Relaxed structures: In5AlAs3Sb3

In In5AlAs3Sb3, every As atom was replaced by N or P. Each began in the structure of In5AlAs3Sb3, and the atoms and the lattice relaxed within its symmetry.

In5AlAs3Sb3 (Amm2), relaxed in BEEF-vdW (VASP) (doubtful: this method may have relaxed the cell to another structure than the given one):
{"group": "Amm2", "cell": {"a": 18.63, "b": 5.831, "c": 5.982}, "sites": [["Al", "2b", 0.5, 0, 0.2097], ["As", "2a", 0, 0, 0.4469], ["As", "4c", 0.1718, 0, 0.9727], ["In", "2a", 0, 0, 0.9482], ["In", "4c", 0.1537, 0, 0.4747], ["In", "4c", 0.3595, 0, 0.4424], ["Sb", "2b", 0.5, 0, 0.7309], ["Sb", "4c", 0.3164, 0, 0.9424]]}

In5AlAs3Sb3 (Amm2), relaxed in r2SCAN (VASP) (doubtful: this method may have relaxed the cell to another structure than the given one):
{"group": "Amm2", "cell": {"a": 18.249, "b": 5.731, "c": 5.851}, "sites": [["Al", "2b", 0.5, 0, 0.2179], ["As", "2a", 0, 0, 0.4506], ["As", "4c", 0.169, 0, 0.9656], ["In", "2a", 0, 0, 0.9519], ["In", "4c", 0.1528, 0, 0.4661], ["In", "4c", 0.3572, 0, 0.4465], ["Sb", "2b", 0.5, 0, 0.7322], ["Sb", "4c", 0.3155, 0, 0.9455]]}

In5AlN3Sb3 (Amm2), unstable to distortion according to a learned potential, relaxed in BEEF-vdW (VASP):
{"group": "Amm2", "cell": {"a": 16.268, "b": 5.464, "c": 5.962}, "sites": [["Al", "2b", 0.5, 0, 0.1408], ["In", "2a", 0, 0, 0.0709], ["In", "4c", 0.1328, 0, 0.4861], ["In", "4c", 0.3409, 0, 0.3494], ["N", "2a", 0, 0, 0.4557], ["N", "4c", 0.1359, 0, 0.1007], ["Sb", "2b", 0.5, 0, 0.6859], ["Sb", "4c", 0.241, 0, 0.8872]]}

In5AlN3Sb3 (Amm2), unstable to distortion according to a learned potential, relaxed in r2SCAN (VASP):
{"group": "Amm2", "cell": {"a": 15.775, "b": 5.357, "c": 5.934}, "sites": [["Al", "2b", 0.5, 0, 0.1295], ["In", "2a", 0, 0, 0.0786], ["In", "4c", 0.135, 0, 0.4884], ["In", "4c", 0.3417, 0, 0.3445], ["N", "2a", 0, 0, 0.4619], ["N", "4c", 0.1369, 0, 0.104], ["Sb", "2b", 0.5, 0, 0.6783], ["Sb", "4c", 0.2439, 0, 0.8889]]}

In5AlP3Sb3 (Amm2), relaxed in BEEF-vdW (VASP):
{"group": "Amm2", "cell": {"a": 18.355, "b": 5.704, "c": 5.864}, "sites": [["Al", "2b", 0.5, 0, 0.2318], ["In", "2a", 0, 0, 0.9537], ["In", "4c", 0.1489, 0, 0.459], ["In", "4c", 0.3578, 0, 0.4473], ["P", "2a", 0, 0, 0.4461], ["P", "4c", 0.1662, 0, 0.956], ["Sb", "2b", 0.5, 0, 0.754], ["Sb", "4c", 0.3063, 0, 0.9448]]}

In5AlP3Sb3 (Amm2), held on the lattice of In5AlAs3Sb3, relaxed in PBEsol (our DFT code) (doubtful: a control may not isolate what it is meant to, or may not be quite as described):
{"group": "Amm2", "cell": {"a": 17.371, "b": 5.724, "c": 5.899}, "sites": [["Al", "2b", 0.5, 0, 0.1999], ["In", "2a", 0, 0, 0.9378], ["In", "4c", 0.1533, 0, 0.4656], ["In", "4c", 0.352, 0, 0.4424], ["P", "2a", 0, 0, 0.463], ["P", "4c", 0.1657, 0, 0.9863], ["Sb", "2b", 0.5, 0, 0.7222], ["Sb", "4c", 0.3131, 0, 0.9443]]}

In5AlP3Sb3 (Amm2), held on the lattice of In5AlAs3Sb3, relaxed in BEEF-vdW (VASP):
{"group": "Amm2", "cell": {"a": 18.632, "b": 5.831, "c": 5.982}, "sites": [["Al", "2b", 0.5, 0, 0.2283], ["In", "2a", 0, 0, 0.972], ["In", "4c", 0.1482, 0, 0.4659], ["In", "4c", 0.3577, 0, 0.4475], ["P", "2a", 0, 0, 0.4448], ["P", "4c", 0.1681, 0, 0.9459], ["Sb", "2b", 0.5, 0, 0.7503], ["Sb", "4c", 0.3063, 0, 0.943]]}

In5AlP3Sb3 (Amm2), held on the lattice of In5AlAs3Sb3, relaxed in r2SCAN (VASP):
{"group": "Amm2", "cell": {"a": 17.882, "b": 5.847, "c": 5.873}, "sites": [["Al", "2b", 0.5, 0, 0.2261], ["In", "2a", 0, 0, 0.9602], ["In", "4c", 0.1499, 0, 0.4618], ["In", "4c", 0.3521, 0, 0.4508], ["P", "2a", 0, 0, 0.4427], ["P", "4c", 0.1658, 0, 0.9558], ["Sb", "2b", 0.5, 0, 0.7366], ["Sb", "4c", 0.3097, 0, 0.9487]]}
